Relaxed structures: YScPb

Films of YScPb with (100) faces were cut to different thicknesses. Each has the bulk's composition, and bare surfaces. Indices refer to the conventional cell of the ordered crystal (I4/mmm). The in-plane lattice was held at the bulk's, and all atoms relaxed.

The (100) surface of YScPb (I4/mmm), 4.5 Å film, relaxed in PBE:
12
Lattice="16.3532 0 0 0 4.4936 0 0 0 15.2468" pbc="T T F"
Sc 8.177 0 6.384
Pb 5.98 2.247 6.47
Pb 10.373 2.247 6.47
Sc 0 0 6.715
Y 2.791 2.247 6.71
Y 13.562 2.247 6.71
Y 5.386 0 8.537
Y 10.968 0 8.537
Sc 8.177 2.247 8.532
Pb 2.197 0 8.777
Pb 14.156 0 8.777
Sc 0 2.247 8.863

The (100) surface of YScPb (I4/mmm), 6.7 Å film, relaxed in PBE:
18
Lattice="16.3532 0 0 0 4.4936 0 0 0 17.4937" pbc="T T F"
Sc 8.177 0 6.304
Pb 6.054 2.247 6.435
Pb 10.3 2.247 6.435
Sc 0 0 6.518
Y 2.903 2.247 6.619
Y 13.45 2.247 6.619
Pb 2.189 0 8.747
Y 5.465 0 8.747
Y 10.888 0 8.747
Pb 14.164 0 8.747
Sc 0 2.247 8.747
Sc 8.177 2.247 8.747
Y 2.903 2.247 10.874
Y 13.45 2.247 10.874
Sc 0 0 10.976
Pb 6.054 2.247 11.058
Pb 10.3 2.247 11.058
Sc 8.177 0 11.19

The (100) surface of YScPb (I4/mmm), 9.0 Å film, relaxed in PBE:
24
Lattice="16.3532 0 0 0 4.4936 0 0 0 19.7405" pbc="T T F"
Sc 0 0 6.402
Sc 8.177 0 6.465
Pb 6.016 2.247 6.509
Pb 10.337 2.247 6.509
Y 2.855 2.247 6.592
Y 13.498 2.247 6.592
Pb 2.158 0 8.694
Pb 14.195 0 8.694
Sc 0 2.247 8.671
Sc 8.177 2.247 8.717
Y 5.4 0 8.754
Y 10.953 0 8.754
Sc 0 0 11.023
Y 2.776 2.247 10.987
Pb 6.019 2.247 11.047
Pb 10.334 2.247 11.047
Y 13.577 2.247 10.987
Sc 8.177 0 11.07
Y 5.321 0 13.149
Y 11.032 0 13.149
Pb 2.16 0 13.231
Pb 14.193 0 13.231
Sc 0 2.247 13.275
Sc 8.177 2.247 13.338
